Relaxed structures: AuCuSn2

One point defect at a time was put into AuCuSn2: Sn-on-Cu antisite (site 1 of 3); Cu interstitial; Sn interstitial. The perfect cell has 24 atoms. Its lattice was held, and the atoms relaxed.

AuCuSn2 (P1), relaxed in r2SCAN:
24
Lattice="0.0012 -4.2224 5.3434 -0.0012 -4.2224 -5.3434 11.0955 2.1112 0.0025" pbc="T T T"
Sn 2.377 -4.226 -4.109
Sn 6.044 -2.105 -4.082
Cu 0.063 -4.218 -2.678
Au 7.323 -4.22 -2.666
Au 3.614 -2.118 -2.657
Sn 8.827 -2.111 -1.384
Sn 1.147 -6.334 -1.283
Sn 1.147 -2.111 -1.283
Sn 4.852 -4.232 -1.204
Cu 3.63 -6.342 0.01
Cu 0.021 -4.219 0
Au 7.537 -4.217 0.005
Cu 3.63 -2.119 0.01
Cu 0.021 0.003 0
Au 7.537 0.005 0.005
Sn 2.379 -4.226 1.234
Sn 6.045 -2.105 1.262
Sn 10.039 -4.216 1.358
Sn 10.039 0.007 1.358
Cu 0.064 -4.218 2.665
Au 7.324 -4.22 2.677
Au 3.615 -2.118 2.686
Sn 8.829 -2.111 3.959
Sn 4.853 -4.232 4.139

A neutral Sn-on-Cu antisite (site 1 of 3) in AuCuSn2 (P1), 24-atom cell, relaxed in r2SCAN:
24
Lattice="0.0012 -4.2224 5.3434 -0.0012 -4.2224 -5.3434 11.0955 2.1112 0.0025" pbc="T T T"
Sn 2.592 -4.221 -4.208
Sn 6.035 -2.103 -4.027
Sn 0.082 -4.227 -2.68
Au 7.342 -4.246 -2.682
Au 3.639 -2.092 -2.648
Sn 8.631 -2.114 -1.258
Sn 4.848 -4.231 -1.231
Sn 1.259 -1.972 -1.153
Sn 1.248 -6.482 -1.147
Cu 3.678 -6.283 0.016
Au 7.415 -4.296 -0.011
Cu 0.076 -4.215 0.013
Cu 3.698 -2.154 0.009
Au 7.402 0.069 -0.009
Sn 9.934 -4.072 1.22
Sn 9.911 -0.15 1.227
Sn 2.393 -4.213 1.259
Sn 6.042 -2.123 1.275
Cu 0.071 -4.222 2.671
Au 7.381 -4.201 2.659
Au 3.637 -2.123 2.69
Sn 8.818 -2.113 3.948
Sn 4.866 -4.207 4.112
Cu 11.052 -2.122 5.327

A neutral Sn-on-Cu antisite (site 1 of 3) in AuCuSn2 (P1), 24-atom cell, relaxed in PBEsol:
24
Lattice="0.0014 -4.1969 5.3078 -0.0014 -4.1969 -5.3078 11.0377 2.0985 0.0028" pbc="T T T"
Sn 2.587 -4.195 -4.185
Sn 5.998 -2.092 -3.984
Sn 0.099 -4.203 -2.66
Au 7.32 -4.218 -2.662
Au 3.602 -2.079 -2.635
Sn 4.826 -4.203 -1.241
Sn 8.592 -2.104 -1.248
Sn 1.24 -6.451 -1.145
Sn 1.245 -1.951 -1.149
Cu 3.664 -6.239 0.01
Au 7.365 -4.276 -0.008
Cu 0.07 -4.189 0.008
Cu 3.683 -2.145 0.003
Au 7.351 0.07 -0.007
Sn 2.375 -4.187 1.246
Sn 9.88 -4.047 1.226
Sn 9.856 -0.148 1.231
Sn 6.015 -2.111 1.272
Au 7.357 -4.179 2.643
Cu 0.071 -4.195 2.653
Au 3.61 -2.109 2.666
Sn 8.774 -2.102 3.93
Sn 4.842 -4.183 4.067
Cu 10.991 -2.107 5.307

A neutral Cu interstitial in AuCuSn2 (P1), 24-atom cell, relaxed in r2SCAN:
25
Lattice="0.0012 -4.2224 5.3434 -0.0012 -4.2224 -5.3434 11.0955 2.1112 0.0025" pbc="T T T"
Sn 2.34 -4.226 -4.099
Cu 8.759 -2.111 -3.99
Cu 0.026 -4.222 -2.695
Au 7.228 -4.201 -2.661
Au 3.581 -2.118 -2.644
Sn 1.143 -6.348 -1.293
Sn 1.14 -2.106 -1.278
Sn 8.824 -2.121 -1.268
Sn 4.819 -4.229 -1.196
Cu 0.09 -4.227 -0.071
Cu 3.586 -6.351 0.006
Cu 11.067 -6.333 0.005
Au 7.552 -4.231 0.014
Cu 3.629 -2.095 0.015
Au 7.585 0.006 0.015
Sn 5.954 -6.334 1.231
Sn 2.406 -4.212 1.242
Sn 6.037 -2.102 1.245
Sn 10.152 -4.109 1.336
Sn 10.163 -0.111 1.341
Cu 0.105 -4.226 2.721
Au 7.238 -4.233 2.686
Au 3.615 -2.105 2.682
Sn 8.792 -2.107 3.826
Sn 4.84 -4.22 4.143

A neutral Cu interstitial in AuCuSn2 (P1), 24-atom cell, relaxed in PBEsol:
25
Lattice="0.0014 -4.1969 5.3078 -0.0014 -4.1969 -5.3078 11.0377 2.0985 0.0028" pbc="T T T"
Sn 2.318 -4.203 -4.073
Cu 8.703 -2.097 -3.97
Cu 0.019 -4.197 -2.674
Au 7.228 -4.161 -2.649
Au 3.554 -2.109 -2.627
Sn 1.141 -6.306 -1.289
Sn 1.134 -2.097 -1.267
Sn 4.805 -4.2 -1.196
Sn 8.78 -2.106 -1.249
Cu 0.09 -4.203 -0.062
Cu 3.558 -6.313 0.001
Cu 10.995 -6.294 0.007
Au 7.493 -4.215 0.009
Cu 3.612 -2.081 0.014
Au 7.523 0.018 0.008
Sn 5.909 -6.297 1.227
Sn 2.396 -4.184 1.235
Sn 6.015 -2.089 1.247
Sn 10.092 -4.081 1.341
Sn 10.099 -0.115 1.345
Cu 0.122 -4.201 2.707
Au 7.233 -4.223 2.661
Au 3.603 -2.087 2.662
Sn 8.751 -2.096 3.794
Sn 4.819 -4.197 4.105

A neutral Sn interstitial in AuCuSn2 (P1), 24-atom cell, relaxed in r2SCAN:
25
Lattice="0.0012 -4.2224 5.3434 -0.0012 -4.2224 -5.3434 11.0955 2.1112 0.0025" pbc="T T T"
Sn 2.594 -4.03 -4.167
Au 7.217 -4.171 -2.635
Au 3.632 -2.02 -2.575
Sn 11.001 -1.948 -2.626
Sn 1.18 -1.795 -1.31
Sn 4.791 -4.123 -1.163
Sn 8.496 -1.982 -1.214
Sn 1.171 -6.301 -1.024
Cu 3.683 -6.184 0.03
Cu 11.026 -6.241 0.049
Au 7.362 -4.175 0.032
Au 7.158 0.18 0.015
Cu 0.027 -4.018 0.064
Cu 3.556 -2.056 0.069
Sn 9.623 -0.061 1.24
Sn 2.409 -4.243 1.257
Sn 9.871 -3.88 1.253
Sn 5.929 -2.038 1.317
Sn 6.008 -6.17 1.395
Cu 1.117 -1.98 1.435
Cu 0.01 -4.007 2.703
Au 7.371 -4.029 2.697
Au 3.549 -2.003 2.734
Sn 8.769 -1.999 4.035
Sn 4.739 -4.101 4.118

A neutral Sn interstitial in AuCuSn2 (P1), 24-atom cell, relaxed in PBEsol:
25
Lattice="0.0014 -4.1969 5.3078 -0.0014 -4.1969 -5.3078 11.0377 2.0985 0.0028" pbc="T T T"
Sn 2.579 -4.005 -4.142
Au 7.182 -4.155 -2.615
Au 3.605 -2.016 -2.558
Sn 10.945 -1.944 -2.606
Sn 1.165 -1.777 -1.31
Sn 4.767 -4.104 -1.166
Sn 8.445 -1.972 -1.211
Sn 1.166 -6.266 -1.016
Cu 3.681 -6.153 0.029
Au 7.319 -4.154 0.036
Au 7.116 0.185 0.018
Cu 10.969 -6.204 0.063
Cu 0.032 -3.984 0.056
Cu 3.531 -2.047 0.063
Sn 2.4 -4.224 1.248
Sn 9.568 -0.06 1.238
Sn 9.823 -3.846 1.256
Sn 5.892 -2.027 1.307
Sn 5.981 -6.132 1.406
Cu 1.112 -1.969 1.416
Cu 0.017 -3.967 2.685
Au 7.342 -3.995 2.683
Au 3.514 -1.991 2.713
Sn 8.732 -1.984 4.016
Sn 4.719 -4.079 4.072
